Monoclinic IrCo2Ni2 from first principles

IrCo2Ni2 was derived from RuCo2Ni2 (C2/m; itself made from Ni by substitution) by replacing Ru by Ir.

Method
We optimised the atoms and lattice with plane-wave r2SCAN in VASP, keeping the symmetry. For comparison we relaxed it with PBEsol (VASP), the machine-learned potential PET-OMat-S and vdW-DF2 (VASP).

Computing times, on virtual CPUs of a shared Intel Xeon server
Method | k-points | One run
r2SCAN (VASP) | 15×15×15 | not given
PBEsol (VASP) | 15×15×15 | not given
vdW-DF2 (VASP) | 15×15×15 | not given
PET-OMat-S | n/a | under 1 s on 1 CPU
PBEsol+DMFT (w2dynamics) | 14×14×14 | 12 min on 16 CPUs
One run is the wall time to compute the 5-atom cell from scratch, at fixed geometry with those k-points, plus any analysis of its bands, orbitals and charges, which differs between methods. DMFT's k-points and times are for primitive cells, which can have fewer atoms, and one run covers its bands and all the iterations of its loop.

r2SCAN tends to overstate a metal's moments. vdW-DF2 is the second nonlocal van der Waals functional, made for molecules. The density of states is a broadened average over interpolated bands, and can be 20% or more from the value at the Fermi level itself. The spins were started parallel, and another order may lie lower.

Properties
Formation energy (eV/atom): r2SCAN gives 0.022, PBEsol gives 0.038, PET-OMat-S gives 0.028, vdW-DF2 gives 0.026
Spin moment per atom (μB): r2SCAN gives 1.18, PBEsol gives 0.92, vdW-DF2 gives 0.99
Volume per atom (Å³): r2SCAN gives 11.55, PBEsol gives 11.25, PET-OMat-S gives 11.69, vdW-DF2 gives 12.68
Bulk modulus (GPa): PET-OMat-S gives 184
Density of states at E_F (states/eV per atom): r2SCAN gives 0.98, PBEsol gives 1.35, vdW-DF2 gives 1.49

It has no band gap in r2SCAN, and the states at the Fermi level are mainly Co d and Ni d. Dynamical mean-field theory (PBEsol+DMFT in w2dynamics; U = 7.3 eV and J = 0.88 eV on Co d; U = 8.5 eV and J = 0.93 eV on Ni d) describes the paramagnet at 600 K. Such results depend on U and J. The paramagnet is a Fermi liquid. It has a mass enhancement of 2.1 and unscreened d moments of up to 0.9 μB.

Stability
At 0 K, PET-OMat-S finds no imaginary vibration in a supercell of 80 atoms. In r2SCAN it is unstable against its elements.

Structure
The crystal is monoclinic (C2/m). Its primitive cell in extended XYZ format, in Å:
5
Lattice="0 -2.5934 0 -4.197 1.2967 0.0487 -1.0822 1.2967 -5.2943" pbc="T T T"
Co -1.473 -1.297 -3.098
Co -3.806 1.297 -2.147
Ni -1.918 0 -1.078
Ni -3.361 0 -4.168
Ir 0 -1.297 0